Computed properties of Nb2TiTaO8 (Cm)

This crystal was derived from Nb2TiVO8 (Cm; itself made from NbO2 by substitution) by replacing V by Ta.

Structure relaxed by PBEsol in a DFT program. Relaxed separately: the machine-learned potential PET-OMat-S and r2SCAN.

Computing times, on virtual CPUs of a shared Intel Xeon (Granite Rapids) server
Method | k-points | One run
PBEsol | 9×9×5 | 2.4 min on 2 CPUs
r2SCAN | 9×9×5 | 2.8 min on 2 CPUs
PET-OMat-S | n/a | under 1 s on 1 CPU
One run is the wall time to compute the 12-atom cell from scratch, at fixed geometry with those k-points, plus any analysis of its bands, orbitals and charges, which differs between methods.

The density of states is a broadened average over interpolated bands, and can be 20% or more from the value at the Fermi level itself.

The crystal is monoclinic, Cm (No. 8), with a = 12.630 Å, b = 3.885 Å, c = 6.721 Å, β = 110.3°. Its sites are O 2a (0.9395, 0, 0.168), 2a (0.3789, 0, 0.853), 2a (0.8533, 0, 0.509), 2a (0.7294, 0, 0.854), 2a (0.2693, 0, 0.159), 2a (0.1467, 0, 0.482), 2a (0.6295, 0, 0.168), 2a (0.0617, 0, 0.834); Ti 2a (0.0916, 0, 0.157); Ta 2a (0.7998, 0, 0.223); Nb 2a (0.9027, 0, 0.832), 2a (0.1977, 0, 0.762).

Formation energy (eV/atom): PBEsol gives −2.737
Volume per atom (Å³): PBEsol gives 12.89, PET-OMat-S gives 13.63, r2SCAN gives 13.07
Bulk modulus (GPa): PET-OMat-S gives 161
Density of states within 0.4 eV of E_F (states/eV per atom): PBEsol gives 0.22, r2SCAN gives 0.17

It has no band gap in PBEsol, and the states at the Fermi level are mainly Nb d and Ti d.

At 0 K, PET-OMat-S finds no imaginary vibration at the zone centre.